Relaxed structures: NiPtAgCuAl4

In NiPtAgCuAl4, every Al atom was replaced by Ti, Ga or Ru. Each began in the structure of NiPtAgCuAl4, and the atoms and the lattice relaxed within its symmetry.

NiPtAgCuAl4 (Pmm2), relaxed in PBEsol (VASP):
{"group": "Pmm2", "cell": {"a": 3.827, "b": 3.853, "c": 7.618}, "sites": [["Ag", "1a", 0, 0, 0.9898], ["Al", "1b", 0, 0.5, 0.7267], ["Al", "1c", 0.5, 0, 0.2785], ["Al", "1c", 0.5, 0, 0.7346], ["Al", "1d", 0.5, 0.5, 0.0279], ["Cu", "1a", 0, 0, 0.4857], ["Ni", "1b", 0, 0.5, 0.2454], ["Pt", "1d", 0.5, 0.5, 0.5114]]}

NiPtAgCuAl4 (Pmm2), relaxed in SOGGA (VASP):
{"group": "Pmm2", "cell": {"a": 3.814, "b": 3.841, "c": 7.599}, "sites": [["Ag", "1a", 0, 0, 0.9912], ["Al", "1b", 0, 0.5, 0.7275], ["Al", "1c", 0.5, 0, 0.2774], ["Al", "1c", 0.5, 0, 0.7347], ["Al", "1d", 0.5, 0.5, 0.0262], ["Cu", "1a", 0, 0, 0.4871], ["Ni", "1b", 0, 0.5, 0.2461], ["Pt", "1d", 0.5, 0.5, 0.5098]]}

NiPtAgCuTi4 (Pmm2), spin-polarized, relaxed in PBEsol (VASP):
{"group": "Pmm2", "cell": {"a": 3.822, "b": 3.895, "c": 7.811}, "sites": [["Ag", "1a", 0, 0, 0.9881], ["Cu", "1a", 0, 0, 0.5108], ["Ni", "1c", 0.5, 0, 0.7482], ["Pt", "1d", 0.5, 0.5, 0.5062], ["Ti", "1b", 0, 0.5, 0.2549], ["Ti", "1b", 0, 0.5, 0.7336], ["Ti", "1c", 0.5, 0, 0.2722], ["Ti", "1d", 0.5, 0.5, 0.9859]]}

NiPtAgCuTi4 (Pmm2), spin-polarized, relaxed in SOGGA (VASP):
{"group": "Pmm2", "cell": {"a": 3.81, "b": 3.884, "c": 7.795}, "sites": [["Ag", "1a", 0, 0, 0.9878], ["Cu", "1a", 0, 0, 0.5111], ["Ni", "1c", 0.5, 0, 0.7477], ["Pt", "1d", 0.5, 0.5, 0.5064], ["Ti", "1b", 0, 0.5, 0.2557], ["Ti", "1b", 0, 0.5, 0.7336], ["Ti", "1c", 0.5, 0, 0.2716], ["Ti", "1d", 0.5, 0.5, 0.9861]]}

NiPtAgCuGa4 (Pmm2), unstable to distortion according to a learned potential, relaxed in PBEsol (VASP):
{"group": "Pmm2", "cell": {"a": 3.796, "b": 3.856, "c": 7.864}, "sites": [["Ag", "1a", 0, 0, 0.0109], ["Cu", "1a", 0, 0, 0.5266], ["Ga", "1b", 0, 0.5, 0.2602], ["Ga", "1b", 0, 0.5, 0.721], ["Ga", "1c", 0.5, 0, 0.2787], ["Ga", "1d", 0.5, 0.5, 0.959], ["Ni", "1c", 0.5, 0, 0.7523], ["Pt", "1d", 0.5, 0.5, 0.4914]]}

NiPtAgCuGa4 (Pmm2), unstable to distortion according to a learned potential, relaxed in SOGGA (VASP):
{"group": "Pmm2", "cell": {"a": 3.794, "b": 3.829, "c": 7.792}, "sites": [["Ag", "1a", 0, 0, 0.0093], ["Cu", "1a", 0, 0, 0.5232], ["Ga", "1b", 0, 0.5, 0.2611], ["Ga", "1b", 0, 0.5, 0.7228], ["Ga", "1c", 0.5, 0, 0.2759], ["Ga", "1d", 0.5, 0.5, 0.9629], ["Ni", "1c", 0.5, 0, 0.7521], ["Pt", "1d", 0.5, 0.5, 0.4928]]}

NiPtAgCuRu4 (Pmm2), relaxed in PBEsol (VASP):
{"group": "Pmm2", "cell": {"a": 3.741, "b": 3.777, "c": 7.578}, "sites": [["Ag", "1a", 0, 0, 0.9945], ["Cu", "1a", 0, 0, 0.5046], ["Ni", "1c", 0.5, 0, 0.7436], ["Pt", "1d", 0.5, 0.5, 0.5058], ["Ru", "1b", 0, 0.5, 0.2527], ["Ru", "1b", 0, 0.5, 0.7504], ["Ru", "1c", 0.5, 0, 0.2522], ["Ru", "1d", 0.5, 0.5, 0.9963]]}

NiPtAgCuRu4 (Pmm2), relaxed in SOGGA (VASP):
{"group": "Pmm2", "cell": {"a": 3.73, "b": 3.763, "c": 7.55}, "sites": [["Ag", "1a", 0, 0, 0.9948], ["Cu", "1a", 0, 0, 0.5044], ["Ni", "1c", 0.5, 0, 0.7438], ["Pt", "1d", 0.5, 0.5, 0.5057], ["Ru", "1b", 0, 0.5, 0.2527], ["Ru", "1b", 0, 0.5, 0.7502], ["Ru", "1c", 0.5, 0, 0.2522], ["Ru", "1d", 0.5, 0.5, 0.9962]]}

NiPtAgCuGa4 (Pmm2), held on the lattice of NiPtAgCuAl4, relaxed in r2SCAN (VASP):
{"group": "Pmm2", "cell": {"a": 3.838, "b": 3.859, "c": 7.628}, "sites": [["Ag", "1a", 0, 0, 0.9902], ["Cu", "1a", 0, 0, 0.4767], ["Ga", "1b", 0, 0.5, 0.7262], ["Ga", "1c", 0.5, 0, 0.2767], ["Ga", "1c", 0.5, 0, 0.7372], ["Ga", "1d", 0.5, 0.5, 0.0386], ["Ni", "1b", 0, 0.5, 0.2468], ["Pt", "1d", 0.5, 0.5, 0.5077]]}

NiPtAgCuGa4 (Pmm2), held on the lattice of NiPtAgCuAl4, relaxed in PBEsol (VASP):
{"group": "Pmm2", "cell": {"a": 3.827, "b": 3.853, "c": 7.618}, "sites": [["Ag", "1a", 0, 0, 0.9914], ["Cu", "1a", 0, 0, 0.4773], ["Ga", "1b", 0, 0.5, 0.7271], ["Ga", "1c", 0.5, 0, 0.2759], ["Ga", "1c", 0.5, 0, 0.7374], ["Ga", "1d", 0.5, 0.5, 0.0368], ["Ni", "1b", 0, 0.5, 0.2473], ["Pt", "1d", 0.5, 0.5, 0.5068]]}

NiPtAgCuGa4 (Pmm2), held on the lattice of NiPtAgCuAl4, relaxed in SOGGA (VASP):
{"group": "Pmm2", "cell": {"a": 3.814, "b": 3.842, "c": 7.598}, "sites": [["Ag", "1a", 0, 0, 0.9921], ["Cu", "1a", 0, 0, 0.4794], ["Ga", "1b", 0, 0.5, 0.7279], ["Ga", "1c", 0.5, 0, 0.2752], ["Ga", "1c", 0.5, 0, 0.7374], ["Ga", "1d", 0.5, 0.5, 0.0346], ["Ni", "1b", 0, 0.5, 0.2474], ["Pt", "1d", 0.5, 0.5, 0.506]]}
